Relaxed structures: TlBiS2

In TlBiS2, every Tl atom was replaced by Na, K or Ag. Each began in the structure of TlBiS2, and the atoms and the lattice relaxed within its symmetry.

KBiS2 (R-3m), held on the lattice of TlBiS2, relaxed in PBE (VASP):
{"group": "R-3m", "cell": {"a": 4.155, "c": 22.324}, "sites": [["Bi", "3a", 0, 0, 0], ["K", "3b", 0, 0, 0.5], ["S", "6c", 0, 0, 0.2628]]}
